Ti6CrIr5 (Cmmm)

This crystal was derived from Ti6CrCo5 (Cmmm) by replacing Co by Mn, then replacing Mn by Ir.

We optimised the atoms and lattice with plane-wave r2SCAN, keeping the symmetry. We then ran the hybrid HSEsol on the result. For comparison we relaxed it with the hybrid HSE06 and the machine-learned potential PET-OMat-S.

Computing times, on virtual CPUs of a shared AMD EPYC server
Method | k-points | One run
r2SCAN | 9×9×6 | 2.5 min on 1 CPU
r2SCAN (second run) | 9×9×6 | 86 s on 1 CPU
HSEsol | 9×9×6 | 56 s on 16 CPUs
HSE06 | 9×9×6 | 62 s on 16 CPUs
PET-OMat-S | n/a | under 1 s on 1 CPU
One run is the wall time to compute the 12-atom cell from scratch, at fixed geometry with those k-points, plus any analysis of its bands, orbitals and charges, which differs between methods.

The properties listed below are for a state with no moment on Cr. HSE06 tends to make a metal's bands too wide and its moments too large, so a GGA is often nearer to measurement. HSEsol tends to make a metal's bands too wide and its moments too large, so a GGA is often nearer to measurement. HSEsol is HSE06's screened hybrid on PBEsol in place of PBE. The density of states is a broadened average over interpolated bands, and can be 20% or more from the value at the Fermi level itself.

Formation energy (eV/atom): r2SCAN gives −0.831, HSE06 gives −0.857, PET-OMat-S gives −0.781
Volume per atom (Å³): r2SCAN gives 14.62, HSE06 gives 14.49, PET-OMat-S gives 14.82
Bulk modulus (GPa): PET-OMat-S gives 210
Density of states within 0.4 eV of E_F (states/eV per atom): r2SCAN gives 0.76, HSE06 gives 0.50, HSEsol gives 0.53

It has no band gap in r2SCAN, and the states at the Fermi level are mainly Ti d and Ir d. It has none in HSEsol or HSE06 either.

At 0 K, PET-OMat-S finds no imaginary vibration at the zone centre.

The crystal is orthorhombic (Cmmm). Its primitive cell in POSCAR format:
Ti6CrIr5
1.0
2.1287 -6.3864 0
2.1287 6.3864 0
0 0 6.4537
Ti Cr Ir
6 1 5
Direct
0 0 0.2394
0 0 0.7606
0.6644 0.3356 0.2447
0.3356 0.6644 0.7553
0.3356 0.6644 0.2447
0.6644 0.3356 0.7553
0.5 0.5 0
0.5 0.5 0.5
0.8329 0.1671 0
0.1671 0.8329 0
0.8326 0.1674 0.5
0.1674 0.8326 0.5